Relaxed structures: CoNi4

In CoNi4, a fraction x of the Co atoms was replaced by Fe. Every composition used one cell of 10 atoms with 2 of these sites, and the atoms and the lattice relaxed.

CoNi4 (I4/m), spin-polarized, relaxed in r2SCAN:
{"group": "I4/m", "cell": {"a": 5.494, "c": 3.495}, "sites": [["Co", "2a", 0, 0, 0], ["Ni", "8h", 0.1023, 0.299, 0.5]]}

CoNi4 (I4/m), spin-polarized, relaxed in HSE06:
{"group": "I4/m", "cell": {"a": 5.548, "c": 3.642}, "sites": [["Co", "2a", 0, 0, 0], ["Ni", "8h", 0.0951, 0.3003, 0.5]]}

FeCoNi8 (P4/m), spin-polarized, relaxed in PBEsol:
{"group": "P4/m", "cell": {"a": 5.492, "c": 3.468}, "sites": [["Co", "1d", 0.5, 0.5, 0.5], ["Fe", "1a", 0, 0, 0], ["Ni", "4j", 0.2009, 0.3991, 0], ["Ni", "4k", 0.1018, 0.6999, 0.5]]}

FeCoNi8 (P4/m), spin-polarized, relaxed in HSE06:
{"group": "P4/m", "cell": {"a": 5.528, "c": 3.708}, "sites": [["Co", "1d", 0.5, 0.5, 0.5], ["Fe", "1a", 0, 0, 0], ["Ni", "4j", 0.2007, 0.403, 0], ["Ni", "4k", 0.0928, 0.7007, 0.5]]}
